Relaxed structures: Rb2PdCl4

Biaxial strain was applied to Rb2PdCl4 in the (001) plane. Positive strain is tensile. The atoms and the rest of the lattice relaxed, so that the only stress is the imposed one.

Rb2PdCl4 (P4/mmm), +0.8% biaxial strain in the (001) plane, relaxed in PBE (GPAW):
{"group": "P4/mmm", "cell": {"a": 7.395, "c": 4.415}, "sites": [["Cl", "4j", 0.2234, 0.2234, 0], ["Pd", "1a", 0, 0, 0], ["Rb", "2e", 0, 0.5, 0.5]]}

Rb2PdCl4 (P4/mmm), +1.6% biaxial strain in the (001) plane, relaxed in PBE (GPAW):
{"group": "P4/mmm", "cell": {"a": 7.454, "c": 4.391}, "sites": [["Cl", "4j", 0.2217, 0.2217, 0], ["Pd", "1a", 0, 0, 0], ["Rb", "2e", 0, 0.5, 0.5]]}

Rb2PdCl4 (P4/mmm), +2.4% biaxial strain in the (001) plane, relaxed in PBE (GPAW):
{"group": "P4/mmm", "cell": {"a": 7.513, "c": 4.369}, "sites": [["Cl", "4j", 0.2201, 0.2201, 0], ["Pd", "1a", 0, 0, 0], ["Rb", "2e", 0, 0.5, 0.5]]}

Rb2PdCl4 (P4/mmm), +2.4% biaxial strain in the (001) plane, other dimensions held, relaxed in PBE (GPAW):
{"group": "P4/mmm", "cell": {"a": 7.513, "c": 4.438}, "sites": [["Cl", "4j", 0.2201, 0.2201, 0], ["Pd", "1a", 0, 0, 0], ["Rb", "2e", 0, 0.5, 0.5]]}
